Crystal record: CuCPS (Cm)

This crystal was modelled from CuCNS (R3m) by replacing N by P, then rearranging the P and S atoms into a pattern of space group Cm.

How was it computed?
r2SCAN: meta-GGA DFT (VASP), gave the structure
HSE06: hybrid DFT (VASP), at the r2SCAN geometry

Computing times, on virtual CPUs of a shared Intel Xeon server
Method | k-points | One run
r2SCAN (VASP) | 5×5×5 | not given
r2SCAN (GPAW) | 5×5×5 | 6.2 min on 8 CPUs
v2-sregTM (VASP) | 5×5×5 | not given
HSE06 (VASP) | 3×3×3 | not given
sX-LDA (VASP) | 3×3×3 | not given
One run is the wall time to compute the 16-atom cell from scratch, at fixed geometry with those k-points, plus any analysis of its bands, orbitals and charges, which differs between methods.

An atom moved by 1.8 Å as the cell relaxed, so its bonds may not be those that it was built with. The cell's proportions changed by 26% as it relaxed. The formation energy's elemental references include diamond-cubic C, orthorhombic P and the S8 molecule.

Where are the atoms?
data_CuCPS
_symmetry_space_group_name_H-M 'Cm'
_symmetry_Int_Tables_number 8
_cell_length_a 12.96
_cell_length_b 8.106
_cell_length_c 6.595
_cell_angle_alpha 90
_cell_angle_beta 117.11
_cell_angle_gamma 90
loop_
_atom_site_label
_atom_site_fract_x
_atom_site_fract_y
_atom_site_fract_z
C1 0.6959 0 0.3295
C2 0.4485 0.2316 0.7974
C3 0.1756 0 0.2619
P1 0.5819 0 0.3624
S1 0.3235 0.1977 0.7731
S2 0.0525 0 0.244
P2 0.8016 0 0.2441
P3 0.0613 0.2295 0.7568
S3 0.2908 0 0.2381
Cu1 0.2526 0.2766 0.0181
Cu2 0.991 0 0.5303
Cu3 0.6081 0 0.7299

What does the calculation predict?
Property | r2SCAN | HSE06
Band gap (eV) | 0.02 | 0.44
Formation energy (eV/atom) | 0.417 | n/a
Volume per atom (Å³) | 19.27 | n/a

The r2SCAN gap is so narrow that the bands may be crossed or inverted. The machine-learned potential PET-OMat-S has no result, as it relaxes the crystal to another structure.

What is known of its stability?
In r2SCAN another ordering, of space group Pm, lies 7 meV/atom lower.